Relaxed structures from a DFT study of B on Ge's site in GeSe2 (I-42d)

They can include metastable forms and reference structures, such as a clean host or a free molecule. Learned potentials proposed many of the starting structures, and made any amorphous part.

A periodic cell (BGe15Se32, charge -1), relaxed in r2SCAN+rVV10 with forces of up to 0.23 eV/Å left:
48
Lattice="-11.5864 0 0 0 -11.5864 0 -5.7932 -5.7932 9.6418" pbc="T T T"
Ge -11.598 -5.816 0.052
Se -10.353 -10.343 1.043
Se -1.262 -1.291 0.988
Se -7.221 -1.44 1.123
Se -4.352 -10.128 1.15
Se -1.463 -7.256 1.249
Se -7.229 -7.239 1.204
Se -10.15 -4.372 1.237
Se -4.343 -4.34 1.178
Ge -11.618 -8.821 2.34
Ge -11.567 -2.772 2.304
Ge -5.795 -8.711 2.39
Ge -5.773 -2.856 2.354
Se -4.307 -13.005 3.539
Se -10.069 -13.008 3.579
Se -7.253 -10.159 3.571
Se -10.179 -7.35 3.558
Se -4.362 -7.267 3.61
Se -7.205 -4.291 3.58
Se -12.973 -4.228 3.573
Se -13.082 -10.151 3.664
Ge -8.669 -14.471 4.809
Ge -2.899 -14.455 4.784
Ge -8.688 -8.712 4.793
Ge -2.924 -8.684 4.856
Se -7.221 -13.057 6.047
Se -13.073 -13.008 6.029
Se -10.106 -10.17 6.02
Se -7.222 -7.304 6.008
Se -10.025 -4.387 6.031
Se -4.363 -4.289 5.988
Se -4.37 -10.12 6.08
Se -13.141 -7.181 6.073
Ge -8.664 -11.602 7.239
Ge -14.514 -11.583 7.261
Ge -8.557 -5.797 7.286
Ge -14.603 -5.749 7.305
Se -13.029 -15.902 8.388
Se -10.137 -13.031 8.429
Se -13.032 -10.144 8.434
Se -10.149 -7.219 8.354
Se -15.929 -13.039 8.486
Se -7.238 -10.165 8.474
Se -7.049 -16.121 8.592
Se -16.11 -7.035 8.585
Ge -11.583 -11.588 9.632
Ge -11.58 -5.773 9.564
B -5.804 -5.802 9.63

A periodic cell (BGe15Se32, charge +1), relaxed in r2SCAN+rVV10 with forces of up to 0.15 eV/Å left:
48
Lattice="-11.5864 0 0 0 -11.5864 0 -5.7932 -5.7932 9.6418" pbc="T T T"
Ge -11.572 -5.782 0.009
Ge -5.799 -5.796 0.018
Se -1.474 -7.28 1.134
Se -10.091 -4.291 1.147
Se -7.223 -1.483 1.141
Se -4.373 -10.103 1.173
Se -7.247 -7.234 1.224
Se -4.345 -4.363 1.216
Se -0.923 -0.823 1.236
Se -10.692 -10.831 1.255
Ge -11.775 -8.764 2.431
Ge -5.819 -8.7 2.421
Ge -5.763 -2.866 2.388
Ge -11.409 -2.829 2.431
Se -10.112 -7.422 3.394
Se -13.062 -4.185 3.4
Se -4.29 -12.958 3.506
Se -7.257 -10.205 3.566
Se -4.392 -7.24 3.643
Se -7.168 -4.311 3.649
Se -10.04 -13.043 3.77
Se -13.142 -10.121 3.773
Ge -2.866 -14.38 4.753
Ge -8.72 -8.79 4.774
Ge -8.604 -14.526 4.922
Ge -2.993 -8.632 4.936
Se -7.275 -7.316 5.924
Se -4.311 -4.257 5.911
Se -13.01 -13.023 6.04
Se -10.161 -10.166 6.044
Se -10.092 -4.393 6.04
Se -7.216 -13.046 6.133
Se -4.375 -10.169 6.105
Se -13.079 -7.181 6.067
Ge -8.618 -5.837 7.202
Ge -14.538 -5.715 7.198
Ge -14.473 -11.607 7.263
Ge -8.695 -11.57 7.276
Se -16.152 -7.094 8.277
Se -7.045 -16.053 8.355
Se -13.026 -10.153 8.438
Se -13.136 -15.924 8.532
Se -15.928 -13.053 8.483
Se -10.135 -13.022 8.456
Se -7.234 -10.113 8.483
Se -10.014 -7.219 8.535
B -5.792 -5.786 9.128
Ge -11.586 -5.784 9.624

A periodic cell (BGe15Se32, net moment 1 μB), relaxed in r2SCAN+rVV10 with forces of up to 0.17 eV/Å left:
48
Lattice="-11.5864 0 0 0 -11.5864 0 -5.7932 -5.7932 9.6418" pbc="T T T"
Ge -11.587 -5.806 0.025
Ge -5.791 -5.794 0.017
Se -1.266 -1.187 1.006
Se -10.354 -10.472 1.095
Se -7.231 -1.454 1.148
Se -4.351 -10.12 1.181
Se -1.442 -7.283 1.198
Se -7.234 -7.235 1.226
Se -10.144 -4.334 1.194
Se -4.349 -4.341 1.209
Ge -11.61 -8.821 2.33
Ge -11.577 -2.777 2.284
Ge -5.79 -8.693 2.414
Ge -5.784 -2.863 2.388
Se -10.156 -7.364 3.523
Se -12.991 -4.229 3.532
Se -10.116 -12.992 3.589
Se -4.31 -13.001 3.556
Se -7.227 -10.155 3.606
Se -4.337 -7.256 3.622
Se -7.225 -4.301 3.605
Se -13.06 -10.162 3.653
Ge -8.701 -14.47 4.806
Ge -2.89 -14.451 4.782
Ge -8.693 -8.721 4.803
Ge -14.482 -8.684 4.85
Se -13.03 -13.039 6.028
Se -10.14 -10.149 6.031
Se -7.237 -7.287 6.006
Se -10.067 -4.388 6.035
Se -4.356 -4.291 5.979
Se -7.266 -13.049 6.05
Se -4.33 -10.148 6.055
Se -13.1 -7.18 6.072
Ge -14.475 -11.607 7.247
Ge -8.698 -11.579 7.252
Ge -14.589 -5.762 7.271
Ge -8.574 -5.779 7.268
Se -13.071 -15.92 8.447
Se -15.949 -13.045 8.445
Se -10.094 -7.203 8.446
Se -7.041 -16.083 8.538
Se -10.131 -13.024 8.46
Se -13.039 -10.159 8.453
Se -7.231 -10.149 8.46
Se -16.128 -7.063 8.504
B -5.795 -5.802 9.512
Ge -11.588 -17.353 9.619

A periodic cell (BGe15Se32, charge +1), relaxed in r2SCAN+rVV10:
48
Lattice="-11.5864 0 0 0 -11.5864 0 -5.7932 -5.7932 9.6418" pbc="T T T"
Ge -5.833 -0.064 0.008
Ge -5.738 -5.831 0.098
Ge -0.065 -5.789 0.061
B -0.577 -11.475 0.318
Se -1.43 -1.519 0.893
Se -10.52 -10.632 1.08
Se -4.369 -10.189 1.151
Se -1.451 -7.367 1.16
Se -7.233 -7.307 1.209
Se -10.207 -4.364 1.276
Se -4.35 -4.346 1.324
Se -7.263 -1.478 1.252
Ge -11.604 -8.886 2.285
Ge -5.789 -8.757 2.4
Ge -11.593 -2.755 2.379
Ge -5.826 -2.892 2.49
Se -10.066 -7.483 3.396
Se -4.358 -7.209 3.513
Se -10.102 -12.987 3.621
Se -13.132 -10.218 3.569
Se -13.006 -4.177 3.629
Se -4.369 -12.995 3.669
Se -7.096 -10.228 3.717
Se -7.253 -4.356 3.682
Ge -14.321 -8.497 4.617
Ge -8.668 -8.806 4.796
Ge -2.931 -14.428 4.87
Ge -8.754 -2.936 4.851
Se -12.757 -7.094 5.628
Se -10.134 -10.194 6.02
Se -7.326 -7.262 5.992
Se -4.284 -4.442 6.011
Se -7.294 -13.116 6.082
Se -13.124 -12.886 6.066
Se -10.164 -4.375 6.09
Se -4.183 -9.486 6.437
Ge -14.32 -5.968 6.985
Ge -8.714 -11.636 7.261
Ge -8.739 -5.856 7.289
Ge -14.431 -11.479 7.441
Se -15.619 -7.744 8.053
Se -15.977 -12.951 8.42
Se -10.238 -7.31 8.406
Se -7.088 -16.187 8.513
Se -13.216 -16.112 8.484
Se -10.147 -13.061 8.484
Se -7.293 -10.163 8.469
Se -12.931 -10.094 8.604

A periodic cell (BGe31Se64, charge -1), relaxed in r2SCAN+rVV10:
96
Lattice="0 -11.5864 -9.6418 -11.5864 0 -9.6418 11.5864 0 -9.6418" pbc="T T T"
Se -1.502 -10.167 -25.325
Ge 2.873 -8.726 -24.137
Se -4.332 -10.122 -22.873
Se 1.446 -10.148 -22.889
Se -1.462 -7.238 -22.906
Ge -2.89 -11.584 -21.69
Ge -2.895 -5.797 -21.68
Ge 2.876 -5.8 -21.711
Se 4.345 -10.154 -20.503
Se -7.238 -10.138 -20.508
Se -1.444 -10.146 -20.478
Se -4.353 -7.232 -20.475
Se 1.431 -7.234 -20.499
Se -1.463 -4.351 -20.464
Ge -5.804 -11.577 -19.302
Ge -5.794 -5.79 -19.26
Ge 0.005 -5.784 -19.276
Se -1.269 -1.265 -18.252
Se -10.323 -10.326 -18.247
Se -4.355 -10.143 -18.087
Se 1.447 -10.142 -18.091
Se 7.236 -10.128 -18.108
Se -1.431 -7.249 -18.077
Se 4.362 -7.241 -18.096
Se 1.445 -4.351 -18.071
Se -7.223 -7.238 -18.041
Se -4.364 -4.335 -18.049
Ge 11.568 -8.822 -16.971
Ge 0.014 -2.773 -16.984
Ge -5.788 -8.712 -16.854
Ge 0.007 -8.699 -16.877
Ge 5.796 -8.697 -16.883
Se -1.415 -4.234 -15.755
Se -7.233 -10.164 -15.663
Se -1.437 -10.143 -15.678
Se 4.354 -10.128 -15.657
Se -10.182 -7.353 -15.742
Se 1.465 -7.255 -15.693
Se 7.222 -7.253 -15.655
Se 4.35 -4.332 -15.677
Se -4.349 -1.42 -15.658
Se 1.496 -1.428 -15.693
Se -4.337 -7.289 -15.631
Se -7.25 -4.292 -15.632
Ge 2.894 -8.694 -14.455
Ge 8.693 -8.696 -14.47
Ge -2.869 -2.861 -14.494
Ge 2.89 -2.894 -14.474
Ge 8.694 -2.893 -14.453
Ge -2.859 -8.712 -14.435
Se -7.292 -7.255 -13.292
Se -1.422 -7.234 -13.266
Se 4.334 -7.231 -13.262
Se 1.46 -4.353 -13.267
Se 7.253 -4.359 -13.261
Se -10.157 -4.347 -13.258
Se -4.29 -4.331 -13.287
Se -4.231 -10.172 -13.18
Se 1.425 -10.083 -13.236
Se 4.33 -1.469 -13.237
Se -7.351 -1.404 -13.179
Se -1.443 -1.437 -13.249
Ge -2.869 -5.789 -12.068
Ge 2.89 -5.798 -12.041
Ge 2.892 -0.009 -12.05
Ge 8.82 -0.014 -11.951
Ge 2.768 -11.569 -11.947
Se -4.337 -7.224 -10.878
Se -7.244 -4.361 -10.881
Se -4.344 -1.435 -10.855
Se 7.239 -1.447 -10.874
Se 1.459 -7.241 -10.821
Se -1.434 -4.358 -10.838
Se 4.337 -4.358 -10.828
Se 1.45 -1.451 -10.839
Se -1.257 -10.318 -10.687
Se -10.329 -1.269 -10.688
Ge -5.79 -5.793 -9.669
Ge 5.809 -0.006 -9.662
Ge -0.004 -5.811 -9.621
Ge 0.004 -0.006 -9.642
Se -7.235 -1.456 -8.467
Se -1.447 -7.24 -8.411
Se -4.36 -4.345 -8.45
Se 1.43 -4.348 -8.419
Se -1.442 -1.447 -8.439
Se 4.36 -1.424 -8.429
Ge -5.795 -2.888 -7.243
Ge -0.005 -2.894 -7.225
Ge 5.791 -2.868 -7.209
Se -1.466 -4.335 -6.044
Se -4.352 -1.459 -6.014
Se 1.434 -1.443 -6.027
Ge 2.865 -2.869 -4.787
Se -1.423 -1.499 -3.598
B -0.002 -0.002 -0.002

A periodic cell (BGe31Se64, charge +1), relaxed in r2SCAN+rVV10:
96
Lattice="0 -11.5864 -9.6418 -11.5864 0 -9.6418 11.5864 0 -9.6418" pbc="T T T"
Se -1.525 -10.13 -25.264
Se -4.411 -10.158 -22.867
Se 1.429 -10.041 -22.855
Se -1.475 -7.279 -22.891
Ge 2.874 -11.543 -21.709
Ge -2.878 -5.804 -21.686
Ge 8.75 -11.563 -21.615
Se -1.523 -10.169 -20.484
Se 4.318 -10.093 -20.517
Se -4.327 -7.265 -20.517
Se 1.445 -7.113 -20.522
Se -1.428 -4.335 -20.503
Se -7.468 -10.35 -20.391
Ge -0.028 -11.58 -19.307
Ge 5.792 -11.521 -19.332
Ge -0.001 -5.729 -19.227
B 11.077 -11.333 -18.894
Se -1.302 -1.45 -18.426
Se 1.414 -10.083 -18.164
Se -10.516 -10.417 -18.08
Se -4.393 -10.153 -18.094
Se 7.24 -10.101 -18.112
Se -7.251 -7.291 -18.117
Se -1.439 -7.212 -18.078
Se 4.384 -7.178 -18.094
Se -4.34 -4.42 -18.133
Se 1.465 -4.304 -18.034
Ge -5.82 -8.711 -16.868
Ge -0.014 -8.689 -16.887
Ge 5.801 -8.651 -16.904
Ge 11.481 -8.718 -16.883
Ge 0.051 -2.745 -16.913
Ge 5.819 -2.933 -16.793
Se 4.335 -10.12 -15.782
Se -10.166 -7.27 -15.779
Se -7.24 -4.323 -15.811
Se -1.388 -4.248 -15.774
Se -4.276 -1.454 -15.82
Se -1.475 -10.134 -15.712
Se -4.372 -7.271 -15.67
Se -7.276 -10.094 -15.602
Se 1.426 -7.286 -15.633
Se 7.204 -7.233 -15.631
Se 4.354 -4.356 -15.592
Se 1.5 -1.383 -15.637
Ge 2.895 -8.751 -14.491
Ge -2.886 -8.688 -14.472
Ge -8.738 -8.621 -14.46
Ge -2.877 -2.886 -14.54
Ge 8.616 -8.698 -14.423
Ge 2.877 -2.907 -14.433
Se -6.929 -1.317 -13.618
Se -7.355 -6.971 -13.381
Se -4.32 -4.345 -13.358
Se 1.515 -10.308 -13.326
Se -1.437 -7.222 -13.31
Se 1.436 -4.38 -13.256
Se -1.49 -1.437 -13.278
Se 4.306 -1.426 -13.251
Se -4.271 -10.124 -13.2
Se 4.311 -7.323 -13.24
Se 7.305 -4.32 -13.24
Se -9.98 -3.683 -12.927
Ge -8.52 -0.198 -12.294
Ge 2.867 -5.854 -12.064
Ge -2.895 -5.788 -12.113
Ge -2.952 -0.028 -12.056
Ge -8.634 -5.636 -11.91
Se -9.812 -1.993 -11.27
Se 1.409 -7.286 -10.854
Se -4.367 -7.217 -10.924
Se -1.47 -4.361 -10.876
Se 4.339 -4.413 -10.889
Se -4.397 -1.483 -10.855
Se 1.427 -1.41 -10.883
Se 7.225 -1.402 -10.869
Se -7.124 -4.247 -10.757
Se -1.253 -10.27 -10.706
Ge 5.781 -5.851 -9.686
Ge -0.039 -5.825 -9.676
Ge -5.706 -5.773 -9.621
Ge -5.818 -0.058 -9.611
Se 1.427 -4.356 -8.52
Se 4.372 -1.45 -8.544
Se -1.502 -7.22 -8.434
Se -4.294 -4.338 -8.369
Se -1.443 -1.447 -8.429
Se -7.218 -1.463 -8.321
Ge 5.847 -2.886 -7.373
Ge 0.024 -2.908 -7.281
Se 1.474 -1.372 -6.175
Se -4.298 -1.475 -5.989
Se -1.308 -4.322 -5.924
Ge 3.104 -2.665 -5.072
Ge -2.82 -2.878 -4.78
Se -1.406 -1.397 -3.585

A periodic cell (BGe31Se64, net moment 1 μB), relaxed in r2SCAN+rVV10:
96
Lattice="0 -11.5864 -9.6418 -11.5864 0 -9.6418 11.5864 0 -9.6418" pbc="T T T"
Se -1.496 -10.168 -25.302
Ge 2.88 -8.733 -24.144
Se -4.338 -10.131 -22.891
Se 1.453 -10.139 -22.88
Se -1.462 -7.231 -22.901
Ge -2.904 -11.583 -21.687
Se 4.382 -10.158 -20.523
Se -1.452 -10.149 -20.481
Se -4.338 -7.216 -20.473
Se 1.451 -7.224 -20.493
Se -1.427 -4.333 -20.499
Se -7.34 -10.138 -20.443
Ge -5.833 -11.575 -19.297
Ge -5.793 -5.784 -19.264
Ge 0.019 -5.768 -19.289
Se -10.347 -10.453 -18.196
Se -1.246 -1.132 -18.197
Se -4.375 -10.141 -18.101
Se 1.442 -10.132 -18.098
Se 7.246 -10.114 -18.103
Se -1.422 -7.212 -18.08
Se 4.359 -7.232 -18.104
Se -4.355 -4.341 -18.051
Se 1.453 -4.283 -18.122
Se -7.228 -7.228 -18.049
Ge 11.549 -8.824 -16.972
Ge 0.031 -2.763 -16.978
Ge -5.801 -8.71 -16.863
Ge 0.009 -8.68 -16.887
Ge 5.796 -8.681 -16.892
Se -10.165 -7.373 -15.785
Se -1.437 -4.211 -15.799
Se -7.247 -10.175 -15.687
Se -1.446 -10.127 -15.701
Se 4.36 -10.128 -15.679
Se 1.463 -7.241 -15.692
Se 7.24 -7.242 -15.677
Se 4.338 -4.341 -15.683
Se -4.348 -1.4 -15.675
Se 1.486 -1.421 -15.659
Se -4.361 -7.279 -15.639
Se -7.229 -4.292 -15.646
Ge -2.866 -8.697 -14.459
Ge 2.905 -8.686 -14.48
Ge 8.682 -8.681 -14.463
Ge 2.901 -2.904 -14.462
Ge -2.882 -2.849 -14.503
Se 1.418 -10.078 -13.277
Se -7.286 -7.246 -13.321
Se -1.429 -7.215 -13.293
Se 4.342 -7.238 -13.267
Se -10.152 -4.352 -13.285
Se 1.458 -4.35 -13.254
Se -4.301 -4.333 -13.313
Se 7.247 -4.342 -13.263
Se 4.338 -1.448 -13.259
Se -4.238 -10.158 -13.197
Se -7.345 -1.41 -13.193
Se -1.454 -1.442 -13.241
Ge -8.703 -5.795 -12.086
Ge -2.88 -5.785 -12.083
Ge 2.759 -11.571 -12.003
Ge 2.894 -5.812 -12.047
Ge 8.688 -5.776 -12.045
Ge 2.901 -0.006 -12.048
Se 1.422 -7.252 -10.854
Se -4.347 -7.22 -10.896
Se -7.24 -4.355 -10.898
Se -4.393 -1.424 -10.879
Se -1.252 -10.284 -10.755
Se -1.451 -4.362 -10.835
Se 4.321 -4.365 -10.827
Se 1.452 -1.446 -10.845
Se 7.336 -1.44 -10.807
Se -10.34 -1.294 -10.761
B -0.001 -11.584 -9.782
Ge -5.792 -5.787 -9.678
Ge 5.833 -0.001 -9.661
Ge -0.013 -5.815 -9.634
Ge 0.003 -0.002 -9.646
Se -1.453 -7.298 -8.474
Se -4.36 -4.342 -8.459
Se -7.25 -1.463 -8.456
Se 4.375 -1.426 -8.453
Se 1.431 -4.369 -8.429
Se -1.439 -1.451 -8.448
Ge -5.801 -2.899 -7.248
Ge -0.007 -2.906 -7.241
Ge 5.802 -2.864 -7.222
Se -1.469 -4.34 -6.052
Se 1.445 -1.454 -6.058
Se -4.361 -1.456 -6.036
Ge -2.903 -2.893 -4.836
Ge 2.872 -2.875 -4.812
Se -1.422 -1.494 -3.636
Ge -2.762 -0.004 -2.362

A periodic cell (BGe15Se32, charge +1), relaxed in r2SCAN+rVV10 with forces of up to 0.18 eV/Å left:
48
Lattice="-11.5864 0 0 0 -11.5864 0 -5.7932 -5.7932 9.6418" pbc="T T T"
Ge -11.543 -5.843 0.034
Ge -5.747 -5.82 0.028
B -0.492 -11.373 0.329
Se -1.224 -1.526 0.71
Se -4.319 -4.3 1.147
Se -7.235 -1.364 1.131
Se -10.508 -10.523 1.188
Se -4.321 -10.074 1.163
Se -1.442 -7.265 1.226
Se -10.078 -4.363 1.181
Se -7.221 -7.196 1.273
Ge -11.486 -2.802 2.282
Ge -5.748 -2.796 2.304
Ge -11.614 -8.751 2.396
Ge -5.801 -8.695 2.41
Se -4.257 -12.896 3.403
Se -10.059 -12.979 3.544
Se -12.986 -4.217 3.476
Se -7.235 -10.138 3.614
Se -10.156 -7.325 3.596
Se -4.327 -7.29 3.643
Se -7.126 -4.248 3.572
Se -12.977 -10.179 3.721
Ge -2.849 -14.332 4.628
Ge -3.023 -8.866 4.794
Ge -8.661 -8.696 4.848
Ge -8.65 -2.872 4.774
Se -4.33 -4.245 5.765
Se -7.226 -13.053 6.028
Se -13.021 -13.027 5.999
Se -7.214 -7.227 6.03
Se -10.04 -4.35 5.978
Se -4.429 -10.273 6.066
Se -10.096 -10.141 6.062
Se -13.448 -7.528 6.533
Ge -8.661 -11.612 7.243
Ge -14.441 -5.301 7.202
Ge -14.504 -11.68 7.265
Ge -8.625 -5.768 7.263
Se -15.373 -7.299 7.987
Se -10.202 -7.175 8.343
Se -12.876 -15.678 8.42
Se -10.107 -13.047 8.448
Se -7.173 -10.205 8.438
Se -15.918 -13.13 8.497
Se -13.046 -10.24 8.464
Se -7.036 -16.069 8.552
Ge -11.564 -17.302 9.604

A periodic cell (BGe15Se32, charge +1), relaxed in HSE06:
48
Lattice="-11.5864 0 0 0 -11.5864 0 -5.7932 -5.7932 9.6418" pbc="T T T"
Ge -5.837 -0.071 0.013
Ge -5.738 -5.834 0.106
Ge -0.063 -5.784 0.066
B -0.586 -11.476 0.325
Se -1.418 -1.525 0.893
Se -10.543 -10.625 1.081
Se -4.388 -10.188 1.148
Se -1.443 -7.357 1.164
Se -7.225 -7.296 1.224
Se -10.221 -4.361 1.279
Se -4.362 -4.348 1.318
Se -7.256 -1.484 1.254
Ge -11.608 -8.881 2.282
Ge -5.79 -8.756 2.397
Ge -11.587 -2.752 2.38
Ge -5.832 -2.902 2.484
Se -10.07 -7.5 3.408
Se -4.363 -7.227 3.526
Se -10.093 -13 3.616
Se -13.134 -10.202 3.552
Se -13 -4.152 3.641
Se -4.389 -13.026 3.677
Se -7.1 -10.204 3.715
Se -7.262 -4.34 3.683
Ge -14.312 -8.496 4.613
Ge -8.668 -8.809 4.806
Ge -2.938 -14.431 4.879
Ge -8.754 -2.933 4.858
Se -12.75 -7.089 5.603
Se -13.148 -12.864 6.044
Se -10.125 -10.203 6.023
Se -7.337 -7.263 5.996
Se -4.265 -4.462 6.009
Se -7.301 -13.109 6.073
Se -10.152 -4.372 6.101
Se -4.155 -9.49 6.419
Ge -14.302 -5.988 6.968
Ge -8.707 -11.633 7.259
Ge -8.736 -5.855 7.29
Ge -14.43 -11.465 7.437
Se -15.599 -7.756 8.024
Se -15.974 -12.919 8.415
Se -10.227 -7.291 8.414
Se -7.1 -16.202 8.524
Se -13.23 -16.146 8.492
Se -10.143 -13.039 8.484
Se -7.286 -10.175 8.467
Se -12.936 -10.107 8.619

A periodic cell (BGe15Se32, charge -1), relaxed in HSE06:
48
Lattice="-11.5864 0 0 0 -11.5864 0 -5.7932 -5.7932 9.6418" pbc="T T T"
Ge -11.593 -5.805 0.045
Se -10.359 -10.339 1.047
Se -1.254 -1.282 1.007
Se -7.205 -1.435 1.143
Se -4.37 -10.137 1.161
Se -7.213 -7.235 1.202
Se -1.441 -7.244 1.245
Se -10.16 -4.367 1.244
Se -4.356 -4.348 1.188
Ge -11.62 -8.823 2.33
Ge -11.564 -2.765 2.306
Ge -5.799 -8.711 2.39
Ge -5.772 -2.861 2.363
Se -4.307 -13.017 3.54
Se -10.182 -7.365 3.545
Se -10.061 -13.021 3.578
Se -13.089 -10.14 3.649
Se -7.255 -10.147 3.567
Se -4.365 -7.277 3.604
Se -7.204 -4.287 3.583
Se -12.973 -4.216 3.559
Ge -2.892 -14.456 4.779
Ge -8.693 -8.71 4.784
Ge -2.922 -8.682 4.847
Ge -8.67 -2.89 4.81
Se -13.087 -13.012 6.032
Se -10.09 -10.168 6.02
Se -7.242 -7.311 6.01
Se -10.008 -4.39 6.041
Se -4.346 -4.276 5.993
Se -7.239 -13.068 6.061
Se -4.352 -10.118 6.075
Se -13.168 -7.185 6.082
Ge -8.665 -11.601 7.241
Ge -14.511 -11.579 7.257
Ge -8.558 -5.806 7.294
Ge -14.613 -5.748 7.308
Se -13.029 -15.922 8.383
Se -10.138 -13.018 8.429
Se -13.028 -10.153 8.428
Se -10.148 -7.213 8.364
Se -15.929 -13.019 8.475
Se -7.232 -10.17 8.457
Se -7.053 -16.134 8.588
Se -16.11 -7.03 8.584
Ge -11.583 -11.584 9.63
Ge -11.582 -5.777 9.566
B -5.801 -5.8 9.63

A periodic cell (BGe15Se32, net moment 1 μB), relaxed in HSE06:
48
Lattice="-11.5864 0 0 0 -11.5864 0 -5.7932 -5.7932 9.6418" pbc="T T T"
Ge -5.8 -5.794 0.007
Ge -0.008 -5.791 0.009
Se -1.165 -1.083 1.139
Se -10.451 -10.514 1.16
Se -4.379 -10.123 1.176
Se -1.451 -7.259 1.175
Se -7.235 -7.229 1.213
Se -4.367 -4.357 1.212
Se -10.154 -4.324 1.179
Se -7.212 -1.457 1.153
Ge -11.675 -8.79 2.345
Ge -11.523 -2.792 2.34
Ge -5.814 -8.699 2.398
Ge -5.781 -2.871 2.386
Se -4.306 -13.011 3.535
Se -10.161 -7.378 3.486
Se -13.011 -4.215 3.502
Se -10.073 -13.03 3.633
Se -7.264 -10.151 3.569
Se -4.376 -7.276 3.621
Se -7.206 -4.298 3.619
Se -13.102 -10.131 3.666
Ge -8.661 -14.487 4.848
Ge -2.886 -14.437 4.774
Ge -8.706 -8.725 4.782
Ge -2.939 -8.671 4.87
Se -13.056 -13.03 6.035
Se -10.124 -10.155 6.018
Se -7.257 -7.307 5.985
Se -10.043 -4.386 6.048
Se -4.339 -4.279 5.963
Se -7.254 -13.047 6.084
Se -4.346 -10.151 6.067
Se -13.14 -7.195 6.089
Ge -8.698 -11.578 7.248
Ge -14.49 -11.599 7.25
Ge -8.585 -5.814 7.257
Ge -14.597 -5.747 7.265
Se -13.08 -15.938 8.447
Se -10.139 -13.01 8.446
Se -13.037 -10.165 8.436
Se -7.235 -10.146 8.447
Se -7.06 -16.108 8.505
Se -15.948 -13.028 8.458
Se -10.09 -7.207 8.453
Se -16.119 -7.059 8.495
B -5.808 -5.804 9.446
Ge -11.589 -5.779 9.606

A periodic cell (BGe15Se32, charge +1), relaxed in DD-RSH-CAM:
48
Lattice="-11.5864 0 0 0 -11.5864 0 -5.7932 -5.7932 9.6418" pbc="T T T"
Ge -5.836 -0.07 0.003
Ge -5.741 -5.826 0.1
Ge -0.066 -5.784 0.066
B -0.591 -11.476 0.329
Se -1.42 -1.526 0.899
Se -10.553 -10.621 1.089
Se -4.393 -10.192 1.152
Se -1.443 -7.358 1.165
Se -7.215 -7.288 1.231
Se -10.223 -4.362 1.28
Se -4.364 -4.354 1.326
Se -7.248 -1.474 1.259
Ge -11.615 -8.88 2.291
Ge -5.788 -8.755 2.403
Ge -11.591 -2.756 2.382
Ge -5.837 -2.905 2.484
Se -10.067 -7.5 3.404
Se -4.364 -7.219 3.525
Se -10.091 -13.001 3.606
Se -13.139 -10.209 3.558
Se -13.005 -4.159 3.642
Se -4.393 -13.028 3.673
Se -7.1 -10.21 3.71
Se -7.263 -4.346 3.682
Ge -14.31 -8.488 4.611
Ge -8.665 -8.809 4.799
Ge -2.937 -14.428 4.876
Ge -8.751 -2.929 4.85
Se -12.744 -7.086 5.605
Se -13.157 -12.849 6.037
Se -10.115 -10.202 6.025
Se -7.338 -7.269 5.998
Se -4.258 -4.46 6.007
Se -7.304 -13.106 6.076
Se -10.139 -4.37 6.098
Se -4.132 -9.483 6.42
Ge -14.306 -5.995 6.963
Ge -8.707 -11.634 7.267
Ge -8.734 -5.859 7.291
Ge -14.436 -11.463 7.445
Se -15.59 -7.773 8.012
Se -15.98 -12.919 8.415
Se -10.22 -7.297 8.416
Se -13.238 -16.151 8.487
Se -7.106 -16.205 8.525
Se -10.145 -13.044 8.488
Se -7.28 -10.172 8.462
Se -12.945 -10.099 8.616

A periodic cell (BGe15Se32, charge -1), relaxed in DD-RSH-CAM:
48
Lattice="-11.5864 0 0 0 -11.5864 0 -5.7932 -5.7932 9.6418" pbc="T T T"
Ge -11.592 -5.803 0.048
Se -10.362 -10.337 1.049
Se -1.252 -1.282 1.012
Se -7.206 -1.435 1.146
Se -4.369 -10.138 1.163
Se -7.214 -7.234 1.2
Se -1.44 -7.244 1.241
Se -10.158 -4.366 1.244
Se -4.355 -4.349 1.19
Ge -11.622 -8.822 2.326
Ge -11.561 -2.766 2.302
Ge -5.8 -8.711 2.381
Ge -5.772 -2.862 2.358
Se -4.308 -13.027 3.54
Se -10.182 -7.376 3.545
Se -10.061 -13.03 3.58
Se -13.09 -10.13 3.649
Se -7.254 -10.137 3.566
Se -4.367 -7.29 3.604
Se -7.204 -4.279 3.583
Se -12.974 -4.205 3.557
Ge -2.892 -14.455 4.783
Ge -8.693 -8.712 4.789
Ge -8.67 -2.892 4.815
Ge -2.922 -8.681 4.853
Se -13.087 -13.012 6.032
Se -10.091 -10.169 6.02
Se -7.242 -7.312 6.009
Se -10.006 -4.391 6.044
Se -4.346 -4.274 5.993
Se -7.24 -13.069 6.061
Se -4.353 -10.118 6.072
Se -13.167 -7.186 6.084
Ge -14.511 -11.577 7.25
Ge -8.666 -11.601 7.236
Ge -8.555 -5.807 7.291
Ge -14.616 -5.75 7.303
Se -13.031 -15.935 8.383
Se -10.138 -13.008 8.43
Se -13.028 -10.164 8.429
Se -10.146 -7.202 8.367
Se -15.929 -13.008 8.473
Se -7.232 -10.179 8.456
Se -7.055 -16.136 8.585
Se -16.109 -7.026 8.582
Ge -11.582 -11.584 9.635
Ge -11.583 -5.777 9.573
B -5.802 -5.8 9.631
